Relaxed structures: Ta2V3W

Biaxial strain was applied to Ta2V3W in the (11-20) plane. Positive strain is tensile. Indices refer to the conventional cell of the ordered crystal (R-3m). On the cubic axes of the simpler crystal in which V and W aren't told apart, (11-20) is of the type {110}. The atoms and the rest of the lattice relaxed, so that the only stress is the imposed one.

Ta2V3W (R-3m), relaxed in PBEsol (VASP):
{"group": "R-3m", "cell": {"a": 5.036, "c": 12.474}, "sites": [["Ta", "6c", 0, 0, 0.3755], ["V", "9d", 0, 0.5, 0.5], ["W", "3a", 0, 0, 0]]}

Ta2V3W (R-3m), relaxed in LDA (our DFT code):
{"group": "R-3m", "cell": {"a": 4.992, "c": 12.373}, "sites": [["Ta", "6c", 0, 0, 0.3755], ["V", "9d", 0, 0.5, 0.5], ["W", "3a", 0, 0, 0]]}

Ta2V3W (R-3m), relaxed in r2SCAN+D3(BJ)-ATM (our DFT code):
{"group": "R-3m", "cell": {"a": 5.059, "c": 12.475}, "sites": [["Ta", "6c", 0, 0, 0.3755], ["V", "9d", 0, 0.5, 0.5], ["W", "3a", 0, 0, 0]]}

Ta2V3W (R-3m), relaxed in HSE06 (our DFT code):
{"group": "R-3m", "cell": {"a": 5.055, "c": 12.49}, "sites": [["Ta", "6c", 0, 0, 0.3756], ["V", "9d", 0, 0.5, 0.5], ["W", "3a", 0, 0, 0]]}

Ta2V3W (R-3m), -2% biaxial strain in the (11-20) plane, relaxed in r2SCAN (our DFT code):
{"group": "C2/m", "cell": {"a": 8.612, "b": 5.173, "c": 4.993, "beta": 125.1}, "sites": [["Ta", "4i", 0.124, 0.5, 0.8733], ["V", "2c", 0, 0, 0.5], ["V", "4f", 0.25, 0.25, 0.5], ["W", "2a", 0, 0, 0]]}

Ta2V3W (R-3m), -2% biaxial strain in the (11-20) plane, relaxed in PBEsol (VASP):
{"group": "C2/m", "cell": {"a": 8.548, "b": 5.14, "c": 4.972, "beta": 124.96}, "sites": [["Ta", "4i", 0.124, 0.5, 0.8733], ["V", "2c", 0, 0, 0.5], ["V", "4f", 0.25, 0.25, 0.5], ["W", "2a", 0, 0, 0]]}

Ta2V3W (R-3m), -2% biaxial strain in the (11-20) plane, relaxed in LDA (our DFT code):
{"group": "C2/m", "cell": {"a": 8.474, "b": 5.1, "c": 4.931, "beta": 124.95}, "sites": [["Ta", "4i", 0.1239, 0.5, 0.8731], ["V", "2c", 0, 0, 0.5], ["V", "4f", 0.25, 0.25, 0.5], ["W", "2a", 0, 0, 0]]}

Ta2V3W (R-3m), -2% biaxial strain in the (11-20) plane, relaxed in HSE06 (our DFT code):
{"group": "C2/m", "cell": {"a": 8.581, "b": 5.153, "c": 4.983, "beta": 125.03}, "sites": [["Ta", "4i", 0.1238, 0.5, 0.8729], ["V", "2c", 0, 0, 0.5], ["V", "4f", 0.25, 0.25, 0.5], ["W", "2a", 0, 0, 0]]}

Ta2V3W (R-3m), -1% biaxial strain in the (11-20) plane, relaxed in r2SCAN (our DFT code):
{"group": "C2/m", "cell": {"a": 8.7, "b": 5.124, "c": 5.044, "beta": 125.1}, "sites": [["Ta", "4i", 0.1243, 0.5, 0.8735], ["V", "2c", 0, 0, 0.5], ["V", "4f", 0.25, 0.25, 0.5], ["W", "2a", 0, 0, 0]]}

Ta2V3W (R-3m), -1% biaxial strain in the (11-20) plane, relaxed in PBEsol (VASP):
{"group": "C2/m", "cell": {"a": 8.636, "b": 5.088, "c": 5.023, "beta": 124.96}, "sites": [["Ta", "4i", 0.1243, 0.5, 0.8735], ["V", "2c", 0, 0, 0.5], ["V", "4f", 0.25, 0.25, 0.5], ["W", "2a", 0, 0, 0]]}

Ta2V3W (R-3m), -1% biaxial strain in the (11-20) plane, relaxed in LDA (our DFT code):
{"group": "C2/m", "cell": {"a": 8.56, "b": 5.047, "c": 4.981, "beta": 124.95}, "sites": [["Ta", "4i", 0.1242, 0.5, 0.8733], ["V", "2c", 0, 0, 0.5], ["V", "4f", 0.25, 0.25, 0.5], ["W", "2a", 0, 0, 0]]}

Ta2V3W (R-3m), -1% biaxial strain in the (11-20) plane, relaxed in HSE06 (our DFT code):
{"group": "C2/m", "cell": {"a": 8.668, "b": 5.104, "c": 5.034, "beta": 125.03}, "sites": [["Ta", "4i", 0.1241, 0.5, 0.873], ["V", "2c", 0, 0, 0.5], ["V", "4f", 0.25, 0.25, 0.5], ["W", "2a", 0, 0, 0]]}

Ta2V3W (R-3m), +1% biaxial strain in the (11-20) plane, relaxed in r2SCAN (our DFT code):
{"group": "C2/m", "cell": {"a": 8.876, "b": 5.023, "c": 5.146, "beta": 125.1}, "sites": [["Ta", "4i", 0.1248, 0.5, 0.8738], ["V", "2c", 0, 0, 0.5], ["V", "4f", 0.25, 0.25, 0.5], ["W", "2a", 0, 0, 0]]}

Ta2V3W (R-3m), +1% biaxial strain in the (11-20) plane, relaxed in PBEsol (VASP):
{"group": "C2/m", "cell": {"a": 8.81, "b": 4.984, "c": 5.125, "beta": 124.96}, "sites": [["Ta", "4i", 0.1248, 0.5, 0.8738], ["V", "2c", 0, 0, 0.5], ["V", "4f", 0.25, 0.25, 0.5], ["W", "2a", 0, 0, 0]]}

Ta2V3W (R-3m), +1% biaxial strain in the (11-20) plane, relaxed in LDA (our DFT code):
{"group": "C2/m", "cell": {"a": 8.733, "b": 4.938, "c": 5.082, "beta": 124.95}, "sites": [["Ta", "4i", 0.1247, 0.5, 0.8736], ["V", "2c", 0, 0, 0.5], ["V", "4f", 0.25, 0.25, 0.5], ["W", "2a", 0, 0, 0]]}

Ta2V3W (R-3m), +1% biaxial strain in the (11-20) plane, relaxed in HSE06 (our DFT code):
{"group": "C2/m", "cell": {"a": 8.843, "b": 5.007, "c": 5.135, "beta": 125.03}, "sites": [["Ta", "4i", 0.1246, 0.5, 0.8731], ["V", "2c", 0, 0, 0.5], ["V", "4f", 0.25, 0.25, 0.5], ["W", "2a", 0, 0, 0]]}

Ta2V3W (R-3m), +2% biaxial strain in the (11-20) plane, relaxed in r2SCAN (our DFT code):
{"group": "C2/m", "cell": {"a": 8.964, "b": 4.973, "c": 5.196, "beta": 125.1}, "sites": [["Ta", "4i", 0.1249, 0.5, 0.8739], ["V", "2c", 0, 0, 0.5], ["V", "4f", 0.25, 0.25, 0.5], ["W", "2a", 0, 0, 0]]}

Ta2V3W (R-3m), +2% biaxial strain in the (11-20) plane, relaxed in PBEsol (VASP):
{"group": "C2/m", "cell": {"a": 8.897, "b": 4.933, "c": 5.175, "beta": 124.96}, "sites": [["Ta", "4i", 0.1249, 0.5, 0.8739], ["V", "2c", 0, 0, 0.5], ["V", "4f", 0.25, 0.25, 0.5], ["W", "2a", 0, 0, 0]]}

Ta2V3W (R-3m), +2% biaxial strain in the (11-20) plane, relaxed in LDA (our DFT code):
{"group": "C2/m", "cell": {"a": 8.819, "b": 4.886, "c": 5.132, "beta": 124.95}, "sites": [["Ta", "4i", 0.1249, 0.5, 0.8738], ["V", "2c", 0, 0, 0.5], ["V", "4f", 0.25, 0.25, 0.5], ["W", "2a", 0, 0, 0]]}

Ta2V3W (R-3m), +2% biaxial strain in the (11-20) plane, relaxed in r2SCAN+D3(BJ)-ATM (our DFT code):
{"group": "C2/m", "cell": {"a": 8.937, "b": 4.957, "c": 5.183, "beta": 125.08}, "sites": [["Ta", "4i", 0.1249, 0.5, 0.8738], ["V", "2c", 0, 0, 0.5], ["V", "4f", 0.25, 0.25, 0.5], ["W", "2a", 0, 0, 0]]}

Ta2V3W (R-3m), +2% biaxial strain in the (11-20) plane, relaxed in HSE06 (our DFT code):
{"group": "C2/m", "cell": {"a": 8.931, "b": 4.959, "c": 5.186, "beta": 125.03}, "sites": [["Ta", "4i", 0.1247, 0.5, 0.8731], ["V", "2c", 0, 0, 0.5], ["V", "4f", 0.25, 0.25, 0.5], ["W", "2a", 0, 0, 0]]}

Ta2V3W (R-3m), +2% biaxial strain in the (11-20) plane, other dimensions held, relaxed in r2SCAN (our DFT code):
{"group": "C2/m", "cell": {"a": 8.964, "b": 5.074, "c": 5.196, "beta": 125.1}, "sites": [["Ta", "4i", 0.1248, 0.5, 0.874], ["V", "2c", 0, 0, 0.5], ["V", "4f", 0.25, 0.25, 0.5], ["W", "2a", 0, 0, 0]]}

Ta2V3W (R-3m), +2% biaxial strain in the (11-20) plane, other dimensions held, relaxed in PBEsol (VASP):
{"group": "C2/m", "cell": {"a": 8.897, "b": 5.036, "c": 5.175, "beta": 124.96}, "sites": [["Ta", "4i", 0.1248, 0.5, 0.874], ["V", "2c", 0, 0, 0.5], ["V", "4f", 0.25, 0.25, 0.5], ["W", "2a", 0, 0, 0]]}

Ta2V3W (R-3m), +2% biaxial strain in the (11-20) plane, other dimensions held, relaxed in LDA (our DFT code):
{"group": "C2/m", "cell": {"a": 8.819, "b": 4.992, "c": 5.132, "beta": 124.95}, "sites": [["Ta", "4i", 0.1247, 0.5, 0.8737], ["V", "2c", 0, 0, 0.5], ["V", "4f", 0.25, 0.25, 0.5], ["W", "2a", 0, 0, 0]]}

Ta2V3W (R-3m), +2% biaxial strain in the (11-20) plane, other dimensions held, relaxed in HSE06 (our DFT code):
{"group": "C2/m", "cell": {"a": 8.931, "b": 5.055, "c": 5.186, "beta": 125.03}, "sites": [["Ta", "4i", 0.1246, 0.5, 0.8733], ["V", "2c", 0, 0, 0.5], ["V", "4f", 0.25, 0.25, 0.5], ["W", "2a", 0, 0, 0]]}
